Computed properties of NaTl2 (P6/mmm)

NaTl2 was modelled from NaHg2 (P6/mmm) by replacing Hg by Tl.

Structure relaxed by PBE in the program VASP. Relaxed separately: the machine-learned potential PET-OMAD-S, r2SCAN (GPAW) and WC (Quantum ESPRESSO).

Computing times, on virtual CPUs of a shared server
Method | k-points | One run
PBE (VASP) | 8×8×10 | not given
WC (Quantum ESPRESSO) | 8×8×10 | 50 s on 1 CPU
r2SCAN (GPAW) | 8×8×10 | not given
PET-OMAD-S | n/a | under 1 s on 1 CPU
One run is the wall time to compute the 3-atom cell from scratch, at fixed geometry with those k-points, plus any analysis of its bands, orbitals and charges, which differs between methods.

The density of states is a broadened average over interpolated bands, and can be 20% or more from the value at the Fermi level itself. The Fermi velocity is from interpolated bands, which at times puts it 10 to 20% too low.

The crystal is hexagonal (P6/mmm). Its primitive cell in JSON:
{"lattice_angstrom": [[-2.7084, -4.6911, 0.0], [5.4168, 0.0, 0.0], [0.0, 0.0, 3.5744]], "species": ["Na", "Tl", "Tl"], "fractional": [[0.0, 0.0, 0.0], [0.6667, 0.3333, 0.5], [0.3333, 0.6667, 0.5]]}

Property | PBE | PET-OMAD-S | r2SCAN | WC
Formation energy (eV/atom) | −0.066 | −0.105 | n/a | −0.081
Volume per atom (Å³) | 30.28 | 27.51 | 28.18 | 28.01
Bulk modulus (GPa) | 20 | 27 | n/a | n/a
Density of states at E_F (states/eV per atom) | 0.60 | n/a | 0.50 | 0.55
Shear modulus (GPa) | 4 | 9 | n/a | n/a
Debye temperature from elasticity (K) | 79 | 112 | n/a | n/a
Highest phonon at Γ (cm⁻¹) | 106 | 112 | 114 | n/a
Mean Fermi velocity (10⁵ m/s) | 7.8 | n/a | 8.6 | 8.2

It has no band gap in PBE, and the states at the Fermi level are mainly Tl p. Local-orbital vdW-DF2 in the program SIESTA has no result, as it relaxes the crystal to another structure.

At 0 K, PBE finds a vibration that is very soft or unstable, though r2SCAN finds no imaginary vibration at the zone centre.